Relaxed structures: Pt2CuAl6

In Pt2CuAl6, every Pt atom was replaced by Ru, Ag or Ir. Each began in the structure of Pt2CuAl6, and the atoms and the lattice relaxed within its symmetry.

Pt2CuAl6 (P-3m1), relaxed in rVV10 (VASP):
{"group": "P-3m1", "cell": {"a": 4.163, "c": 10.436}, "sites": [["Al", "2c", 0, 0, 0.2419], ["Al", "2d", "1/3", "2/3", 0.0785], ["Al", "2d", "1/3", "2/3", 0.578], ["Cu", "1a", 0, 0, 0], ["Pt", "2d", "1/3", "2/3", 0.3287]]}

Pt2CuAl6 (P-3m1), relaxed in TM (VASP):
{"group": "P-3m1", "cell": {"a": 4.094, "c": 10.246}, "sites": [["Al", "2c", 0, 0, 0.2426], ["Al", "2d", "1/3", "2/3", 0.0787], ["Al", "2d", "1/3", "2/3", 0.5786], ["Cu", "1a", 0, 0, 0], ["Pt", "2d", "1/3", "2/3", 0.3288]]}

Pt2CuAl6 (P-3m1), relaxed in r2SCAN+SOC (our DFT code):
{"group": "P-3m1", "cell": {"a": 4.113, "c": 10.241}, "sites": [["Al", "2c", 0, 0, 0.2447], ["Al", "2d", "1/3", "2/3", 0.079], ["Al", "2d", "1/3", "2/3", 0.579], ["Cu", "1a", 0, 0, 0], ["Pt", "2d", "1/3", "2/3", 0.3289]]}

Pt2CuAl6 (P-3m1), relaxed in HSE06 (our DFT code):
{"group": "P-3m1", "cell": {"a": 4.125, "c": 10.264}, "sites": [["Al", "2c", 0, 0, 0.2475], ["Al", "2d", "1/3", "2/3", 0.0792], ["Al", "2d", "1/3", "2/3", 0.578], ["Cu", "1a", 0, 0, 0], ["Pt", "2d", "1/3", "2/3", 0.3281]]}

Pt2CuAl6 (P-3m1), relaxed in optB88-vdW (CP2K):
{"group": "P-3m1", "cell": {"a": 4.151, "c": 10.356}, "sites": [["Al", "2c", 0, 0, 0.2457], ["Al", "2d", "1/3", "2/3", 0.08], ["Al", "2d", "1/3", "2/3", 0.5783], ["Cu", "1a", 0, 0, 0], ["Pt", "2d", "1/3", "2/3", 0.329]]}

Ru2CuAl6 (P-3m1), relaxed in PBEsol (our DFT code):
{"group": "P-3m1", "cell": {"a": 4.09, "c": 10.09}, "sites": [["Al", "2c", 0, 0, 0.2502], ["Al", "2d", "1/3", "2/3", 0.0842], ["Al", "2d", "1/3", "2/3", 0.5849], ["Cu", "1a", 0, 0, 0], ["Ru", "2d", "1/3", "2/3", 0.3338]]}

Ru2CuAl6 (P-3m1), relaxed in rVV10 (VASP):
{"group": "P-3m1", "cell": {"a": 4.15, "c": 10.237}, "sites": [["Al", "2c", 0, 0, 0.2506], ["Al", "2d", "1/3", "2/3", 0.0839], ["Al", "2d", "1/3", "2/3", 0.5845], ["Cu", "1a", 0, 0, 0], ["Ru", "2d", "1/3", "2/3", 0.3333]]}

Ru2CuAl6 (P-3m1), relaxed in r2SCAN+SOC (our DFT code):
{"group": "P-3m1", "cell": {"a": 4.102, "c": 10.081}, "sites": [["Al", "2c", 0, 0, 0.2502], ["Al", "2d", "1/3", "2/3", 0.0843], ["Al", "2d", "1/3", "2/3", 0.5864], ["Cu", "1a", 0, 0, 0], ["Ru", "2d", "1/3", "2/3", 0.3347]]}

Ru2CuAl6 (P-3m1), relaxed in HSE06 (our DFT code):
{"group": "P-3m1", "cell": {"a": 4.1, "c": 10.083}, "sites": [["Al", "2c", 0, 0, 0.253], ["Al", "2d", "1/3", "2/3", 0.0861], ["Al", "2d", "1/3", "2/3", 0.5861], ["Cu", "1a", 0, 0, 0], ["Ru", "2d", "1/3", "2/3", 0.3351]]}

Ag2CuAl6 (P-3m1), relaxed in PBEsol (our DFT code):
{"group": "P-3m1", "cell": {"a": 4.191, "c": 10.281}, "sites": [["Ag", "2d", "1/3", "2/3", 0.3286], ["Al", "2c", 0, 0, 0.2376], ["Al", "2d", "1/3", "2/3", 0.0722], ["Al", "2d", "1/3", "2/3", 0.5823], ["Cu", "1a", 0, 0, 0]]}

Ag2CuAl6 (P-3m1), relaxed in rVV10 (VASP):
{"group": "P-3m1", "cell": {"a": 4.26, "c": 10.464}, "sites": [["Ag", "2d", "1/3", "2/3", 0.3281], ["Al", "2c", 0, 0, 0.2367], ["Al", "2d", "1/3", "2/3", 0.0717], ["Al", "2d", "1/3", "2/3", 0.5816], ["Cu", "1a", 0, 0, 0]]}

Ag2CuAl6 (P-3m1), relaxed in r2SCAN+SOC (our DFT code):
{"group": "P-3m1", "cell": {"a": 4.201, "c": 10.304}, "sites": [["Ag", "2d", "1/3", "2/3", 0.3287], ["Al", "2c", 0, 0, 0.2374], ["Al", "2d", "1/3", "2/3", 0.0721], ["Al", "2d", "1/3", "2/3", 0.5826], ["Cu", "1a", 0, 0, 0]]}

Ag2CuAl6 (P-3m1), relaxed in HSE06 (our DFT code):
{"group": "P-3m1", "cell": {"a": 4.214, "c": 10.338}, "sites": [["Ag", "2d", "1/3", "2/3", 0.3286], ["Al", "2c", 0, 0, 0.2378], ["Al", "2d", "1/3", "2/3", 0.0723], ["Al", "2d", "1/3", "2/3", 0.582], ["Cu", "1a", 0, 0, 0]]}

Ir2CuAl6 (P-3m1), relaxed in PBEsol (our DFT code):
{"group": "P-3m1", "cell": {"a": 4.097, "c": 10.164}, "sites": [["Al", "2c", 0, 0, 0.2496], ["Al", "2d", "1/3", "2/3", 0.0816], ["Al", "2d", "1/3", "2/3", 0.5801], ["Cu", "1a", 0, 0, 0], ["Ir", "2d", "1/3", "2/3", 0.3297]]}

Ir2CuAl6 (P-3m1), relaxed in rVV10 (VASP):
{"group": "P-3m1", "cell": {"a": 4.158, "c": 10.317}, "sites": [["Al", "2c", 0, 0, 0.2497], ["Al", "2d", "1/3", "2/3", 0.081], ["Al", "2d", "1/3", "2/3", 0.5796], ["Cu", "1a", 0, 0, 0], ["Ir", "2d", "1/3", "2/3", 0.3293]]}

Ir2CuAl6 (P-3m1), relaxed in TM (VASP):
{"group": "P-3m1", "cell": {"a": 4.081, "c": 10.145}, "sites": [["Al", "2c", 0, 0, 0.2484], ["Al", "2d", "1/3", "2/3", 0.081], ["Al", "2d", "1/3", "2/3", 0.5798], ["Cu", "1a", 0, 0, 0], ["Ir", "2d", "1/3", "2/3", 0.3295]]}

Ir2CuAl6 (P-3m1), relaxed in r2SCAN+SOC (our DFT code):
{"group": "P-3m1", "cell": {"a": 4.099, "c": 10.183}, "sites": [["Al", "2c", 0, 0, 0.2501], ["Al", "2d", "1/3", "2/3", 0.0815], ["Al", "2d", "1/3", "2/3", 0.5795], ["Cu", "1a", 0, 0, 0], ["Ir", "2d", "1/3", "2/3", 0.3291]]}

Ir2CuAl6 (P-3m1), relaxed in HSE06 (our DFT code):
{"group": "P-3m1", "cell": {"a": 4.105, "c": 10.215}, "sites": [["Al", "2c", 0, 0, 0.2537], ["Al", "2d", "1/3", "2/3", 0.0831], ["Al", "2d", "1/3", "2/3", 0.5785], ["Cu", "1a", 0, 0, 0], ["Ir", "2d", "1/3", "2/3", 0.329]]}

Ir2CuAl6 (P-3m1), relaxed in optB88-vdW (CP2K):
{"group": "P-3m1", "cell": {"a": 4.141, "c": 10.279}, "sites": [["Al", "2c", 0, 0, 0.2525], ["Al", "2d", "1/3", "2/3", 0.0825], ["Al", "2d", "1/3", "2/3", 0.579], ["Cu", "1a", 0, 0, 0], ["Ir", "2d", "1/3", "2/3", 0.3292]]}
